Relaxed structures: HfAuCuIn

Films of HfAuCuIn with (110) faces were cut to different thicknesses. Each has the bulk's composition, and bare surfaces. The in-plane lattice was held at the bulk's, and all atoms relaxed.

The (110) surface of HfAuCuIn (F-43m), 4.6 Å film, relaxed in r2SCAN:
8
Lattice="6.5676 0 0 0 4.644 0 0 0 15.3085" pbc="T T F"
Au 1.948 0 6.223
In 6.459 2.322 6.224
Cu 4.695 0 6.403
Hf 3.317 2.322 7.098
Hf 0.033 0 8.211
Cu 1.411 2.322 8.906
In 3.175 0 9.084
Au 5.232 2.322 9.085

The (110) surface of HfAuCuIn (F-43m), 4.6 Å film, relaxed in PBEsol:
8
Lattice="6.5289 0 0 0 4.6167 0 0 0 15.3085" pbc="T T F"
Au 1.926 0 6.246
In 6.437 2.308 6.241
Cu 4.666 0 6.407
Hf 3.293 2.308 7.082
Hf 0.029 0 8.227
Cu 1.402 2.308 8.902
In 3.173 0 9.068
Au 5.19 2.308 9.063

The (110) surface of HfAuCuIn (F-43m), 6.9 Å film, relaxed in r2SCAN:
12
Lattice="6.5676 0 0 0 4.644 0 0 0 17.617" pbc="T T F"
In 6.485 2.322 6.196
Au 1.72 0 6.47
Cu 4.855 0 6.481
Hf 3.261 2.322 6.715
Hf 0.08 0 8.808
In 3.355 0 8.808
Cu 1.476 2.322 8.808
Au 5.135 2.322 8.808
Hf 3.261 2.322 10.902
Au 1.72 0 11.147
Cu 4.855 0 11.136
In 6.485 2.322 11.421

The (110) surface of HfAuCuIn (F-43m), 6.9 Å film, relaxed in PBEsol:
12
Lattice="6.5289 0 0 0 4.6167 0 0 0 17.617" pbc="T T F"
In 6.458 2.308 6.233
Au 1.711 0 6.496
Cu 4.83 0 6.512
Hf 3.247 2.308 6.698
Hf 0.065 0 8.808
In 3.325 0 8.808
Cu 1.479 2.308 8.808
Au 5.077 2.308 8.808
Hf 3.247 2.308 10.919
Au 1.711 0 11.121
Cu 4.83 0 11.105
In 6.458 2.308 11.384

The (110) surface of HfAuCuIn (F-43m), 9.2 Å film, relaxed in r2SCAN:
16
Lattice="6.5676 0 0 0 4.644 0 0 0 19.9255" pbc="T T F"
In 6.489 2.322 6.178
Cu 4.806 0 6.548
Hf 3.31 2.322 6.538
Au 1.788 0 6.581
Cu 1.568 2.322 8.603
Au 4.97 2.322 8.72
Hf 0.015 0 8.81
In 3.326 0 8.919
In 0.043 2.322 11.006
Hf 3.298 2.322 11.116
Au 1.686 0 11.205
Cu 4.852 0 11.322
Au 5.072 2.322 13.344
Hf 0.026 0 13.387
Cu 1.522 2.322 13.377
In 3.205 0 13.748

The (110) surface of HfAuCuIn (F-43m), 9.2 Å film, relaxed in PBEsol:
16
Lattice="6.5289 0 0 0 4.6167 0 0 0 19.9255" pbc="T T F"
In 6.457 2.308 6.2
Au 1.768 0 6.596
Cu 4.778 0 6.584
Hf 3.286 2.308 6.553
Cu 1.569 2.308 8.619
Au 4.939 2.308 8.718
Hf 0.016 0 8.823
In 3.302 0 8.929
In 0.038 2.308 10.996
Hf 3.28 2.308 11.103
Au 1.674 0 11.207
Cu 4.833 0 11.306
Cu 1.514 2.308 13.341
Au 5.033 2.308 13.33
Hf 0.021 0 13.373
In 3.193 0 13.725
